Trigonal HgGa4As4Se from first principles

The starting structure is a calculated one, made by putting other elements into a structure from the Materials Project or the Crystallography Open Database and relaxing it with the learned potential PET-OMat.

How was it computed?
Our DFT code relaxed the cell in r2SCAN, with our DFT code's soft PAW datasets, plane waves to 500 eV, Gaussian smearing of 0.02 eV. That geometry also served for the hybrid HSE06 (our DFT code).

Computing times, on virtual CPUs of a shared AMD EPYC server
Method | k-points | One run
r2SCAN (our DFT code) | 7×7×7 | 2.2 min on 2 CPUs
HSE06 (our DFT code) | 4×4×4 | 2.2 min on 2 CPUs
LC-ωPBE (our DFT code) | 4×4×4 | 3.9 min on 2 CPUs
One run is the wall time to compute the 10-atom cell from scratch, at fixed geometry with those k-points, plus any analysis of its bands, orbitals and charges, which differs between methods.

Spin-orbit coupling is left out of the properties listed below, though the crystal holds Hg. For the thermal conductivity, force constants were fitted to randomly displaced supercells, with k-meshes of their own, for the phonons' Boltzmann equation with three-phonon, four-phonon and isotope scattering. The crystal is perfect, ordered and at its 0 K volume, and conduction and scattering by electrons are left out. With r2SCAN or PBEsol, half of about 90 measured crystals came within a fifth and nine in ten within a factor of 2, not counting the softest and most anharmonic, for which no value is given. Where a gap was too narrow for Born charges, long-range dipole forces are left out, which in tests changed a value by up to about 10%. A learned potential lacks long-range dipole forces, and is typically 10 to 25% from DFT.

Where are the atoms?
data_HgGa4As4Se
_symmetry_space_group_name_H-M 'R3m'
_symmetry_Int_Tables_number 160
_cell_length_a 4.045
_cell_length_b 4.045
_cell_length_c 50.53
_cell_angle_alpha 90
_cell_angle_beta 90
_cell_angle_gamma 120
loop_
_atom_site_label
_atom_site_fract_x
_atom_site_fract_y
_atom_site_fract_z
Ga1 0 0 0.8046
Ga2 0 0 0.6004
Ga3 0 0 0.4071
Ga4 0 0 0.2025
As1 0 0 0.9493
As2 0 0 0.756
As3 0 0 0.5517
As4 0 0 0.1539
Se1 0 0 0.3593
Hg1 0 0 0.9996

What is known of its stability?
At 0 K, r2SCAN finds no imaginary vibration at the zone centre.

What does the calculation predict?
Property | r2SCAN | HSE06
Band gap (eV) | 0.50 | 0.94
Formation energy (eV/atom) | −0.412 | n/a
Volume per atom (Å³) | 23.87 | n/a
Mean lattice thermal conductivity at 300 K (W/(m K)) | 4.49 | n/a

In r2SCAN the gap is direct; the valence edge is mainly As p and Se p; the conduction edge is mainly Ga s and As s. LC-ωPBE typically makes a semiconductor's gap 4.5 eV too wide. The hybrid LC-ωPBE in our DFT code disagrees on the band gap, giving 5.30 eV. Local-orbital LDA in the program CP2K disagrees on the band gap, giving 0.00 eV.